Relaxed structures: In3AlP2As2

In In3AlP2As2, one In atom in 12 (site 2 of 2) was replaced by Ga or Sn. All runs used one cell of 32 atoms, in which the atoms and the lattice relaxed.

In3AlP2As2 (Amm2), relaxed in r2SCAN:
{"group": "Amm2", "cell": {"a": 4.159, "b": 8.355, "c": 11.797}, "sites": [["Al", "2b", 0.5, 0, 0.3709], ["As", "4e", 0.5, 0.2391, 0.4943], ["In", "2b", 0.5, 0, 0.8721], ["In", "4d", 0, 0.2489, 0.129], ["P", "2a", 0, 0, 0.2605], ["P", "2a", 0, 0, 0.7498]]}

In3AlP2As2 (Amm2), relaxed in PBEsol:
{"group": "Amm2", "cell": {"a": 4.146, "b": 8.327, "c": 11.747}, "sites": [["Al", "2b", 0.5, 0, 0.3704], ["As", "4e", 0.5, 0.2392, 0.4945], ["In", "2b", 0.5, 0, 0.8722], ["In", "4d", 0, 0.2488, 0.1292], ["P", "2a", 0, 0, 0.2601], ["P", "2a", 0, 0, 0.7499]]}

Ga substituting for In (site 2 of 2) in In3AlP2As2 (Amm2), 1 in 12, relaxed in r2SCAN:
{"group": "Imm2", "cell": {"a": 8.312, "b": 16.544, "c": 11.746}, "sites": [["Al", "2a", 0, 0, 0.3707], ["Al", "2b", 0, 0.5, 0.3707], ["Al", "4d", 0, 0.2506, 0.3712], ["As", "4c", 0.2392, 0.5, 0.4943], ["As", "4c", 0.2487, 0.5, 0.9868], ["As", "8e", 0.2384, 0.2516, 0.4956], ["Ga", "2b", 0, 0.5, 0.8712], ["In", "2a", 0, 0, 0.871], ["In", "4d", 0, 0.2501, 0.8722], ["In", "8e", 0.2466, 0.3761, 0.126], ["In", "8e", 0.2488, 0.3764, 0.6322], ["P", "4d", 0, 0.125, 0.7464], ["P", "4d", 0, 0.1252, 0.2615], ["P", "4d", 0, 0.3753, 0.2599], ["P", "4d", 0, 0.3815, 0.7583]]}

Ga substituting for In (site 2 of 2) in In3AlP2As2 (Amm2), 1 in 12, relaxed in PBEsol:
{"group": "Imm2", "cell": {"a": 8.287, "b": 16.495, "c": 11.696}, "sites": [["Al", "2a", 0, 0, 0.3705], ["Al", "2b", 0, 0.5, 0.3702], ["Al", "4d", 0, 0.2506, 0.3707], ["As", "4c", 0.2394, 0.5, 0.4945], ["As", "4c", 0.2486, 0.5, 0.9869], ["As", "8e", 0.2386, 0.2516, 0.4958], ["Ga", "2b", 0, 0.5, 0.8712], ["In", "2a", 0, 0, 0.871], ["In", "4d", 0, 0.25, 0.8722], ["In", "8e", 0.2466, 0.3761, 0.1261], ["In", "8e", 0.2487, 0.3763, 0.6325], ["P", "4d", 0, 0.125, 0.7465], ["P", "4d", 0, 0.1252, 0.2611], ["P", "4d", 0, 0.3753, 0.2594], ["P", "4d", 0, 0.3813, 0.7583]]}

Sn substituting for In (site 2 of 2) in In3AlP2As2 (Amm2), 1 in 12, relaxed in r2SCAN:
{"group": "Imm2", "cell": {"a": 8.434, "b": 16.607, "c": 11.789}, "sites": [["Al", "2a", 0, 0, 0.3653], ["Al", "2b", 0, 0.5, 0.3693], ["Al", "4d", 0, 0.2503, 0.3698], ["As", "4c", 0.2264, 0, 0.495], ["As", "4c", 0.2382, 0.5, 0.4923], ["As", "8e", 0.2372, 0.2502, 0.4937], ["In", "2a", 0, 0, 0.8725], ["In", "4d", 0, 0.2509, 0.8748], ["In", "8e", 0.249, 0.1241, 0.1287], ["In", "8e", 0.2491, 0.126, 0.63], ["P", "4d", 0, 0.1255, 0.2583], ["P", "4d", 0, 0.126, 0.7511], ["P", "4d", 0, 0.3752, 0.2585], ["P", "4d", 0, 0.3772, 0.7508], ["Sn", "2b", 0, 0.5, 0.8823]]}

Sn substituting for In (site 2 of 2) in In3AlP2As2 (Amm2), 1 in 12, relaxed in PBEsol:
{"group": "Imm2", "cell": {"a": 8.401, "b": 16.556, "c": 11.744}, "sites": [["Al", "2a", 0, 0, 0.3643], ["Al", "2b", 0, 0.5, 0.3688], ["Al", "4d", 0, 0.2504, 0.3694], ["As", "4c", 0.2268, 0, 0.4954], ["As", "4c", 0.2383, 0.5, 0.4924], ["As", "8e", 0.2373, 0.2504, 0.494], ["In", "2a", 0, 0, 0.8724], ["In", "4d", 0, 0.2508, 0.8749], ["In", "8e", 0.249, 0.124, 0.129], ["In", "8e", 0.2493, 0.1261, 0.6302], ["P", "4d", 0, 0.1257, 0.2579], ["P", "4d", 0, 0.126, 0.751], ["P", "4d", 0, 0.3752, 0.2581], ["P", "4d", 0, 0.3769, 0.7508], ["Sn", "2b", 0, 0.5, 0.882]]}
